Relaxed structures: Ir2ZnAl

In Ir2ZnAl, a fraction x of the Zn atoms was replaced by Mg. Every composition used one cell of 8 atoms with 2 of these sites, and the atoms and the lattice relaxed.

Ir2ZnAl (P4/mmm), relaxed in PBEsol (VASP):
{"group": "P4/mmm", "cell": {"a": 4.228, "c": 2.996}, "sites": [["Al", "1a", 0, 0, 0], ["Ir", "2e", 0, 0.5, 0.5], ["Zn", "1c", 0.5, 0.5, 0]]}

Ir2ZnAl (P4/mmm), relaxed in OFR2 (VASP):
{"group": "P4/mmm", "cell": {"a": 4.229, "c": 2.994}, "sites": [["Al", "1a", 0, 0, 0], ["Ir", "2e", 0, 0.5, 0.5], ["Zn", "1c", 0.5, 0.5, 0]]}

Ir2ZnAl (P4/mmm), relaxed in LDA (SIESTA):
{"group": "P4/mmm", "cell": {"a": 4.196, "c": 2.962}, "sites": [["Al", "1a", 0, 0, 0], ["Ir", "2e", 0, 0.5, 0.5], ["Zn", "1c", 0.5, 0.5, 0]]}

Ir4MgZnAl2 (I4/mmm), relaxed in OFR2 (VASP):
{"group": "I4/mmm", "cell": {"a": 6.017, "c": 6.001}, "sites": [["Al", "4c", 0, 0.5, 0], ["Ir", "8f", 0.25, 0.25, 0.25], ["Mg", "2a", 0, 0, 0], ["Zn", "2b", 0, 0, 0.5]]}

Ir4MgZnAl2 (I4/mmm), relaxed in LDA (SIESTA):
{"group": "I4/mmm", "cell": {"a": 5.977, "c": 5.949}, "sites": [["Al", "4c", 0, 0.5, 0], ["Ir", "8f", 0.25, 0.25, 0.25], ["Mg", "2a", 0, 0, 0], ["Zn", "2b", 0, 0, 0.5]]}

Ir2MgAl (P4/mmm), relaxed in PBEsol (VASP):
{"group": "P4/mmm", "cell": {"a": 4.281, "c": 3.026}, "sites": [["Al", "1a", 0, 0, 0], ["Ir", "2e", 0, 0.5, 0.5], ["Mg", "1c", 0.5, 0.5, 0]]}

Ir2MgAl (P4/mmm), relaxed in r2SCAN (GPAW):
{"group": "P4/mmm", "cell": {"a": 4.293, "c": 3.034}, "sites": [["Al", "1a", 0, 0, 0], ["Ir", "2e", 0, 0.5, 0.5], ["Mg", "1c", 0.5, 0.5, 0]]}

Ir2MgAl (P4/mmm), relaxed in OFR2 (VASP):
{"group": "P4/mmm", "cell": {"a": 4.276, "c": 3.023}, "sites": [["Al", "1a", 0, 0, 0], ["Ir", "2e", 0, 0.5, 0.5], ["Mg", "1c", 0.5, 0.5, 0]]}

Ir2MgAl (P4/mmm), relaxed in LDA (SIESTA):
{"group": "P4/mmm", "cell": {"a": 4.249, "c": 3.001}, "sites": [["Al", "1a", 0, 0, 0], ["Ir", "2e", 0, 0.5, 0.5], ["Mg", "1c", 0.5, 0.5, 0]]}
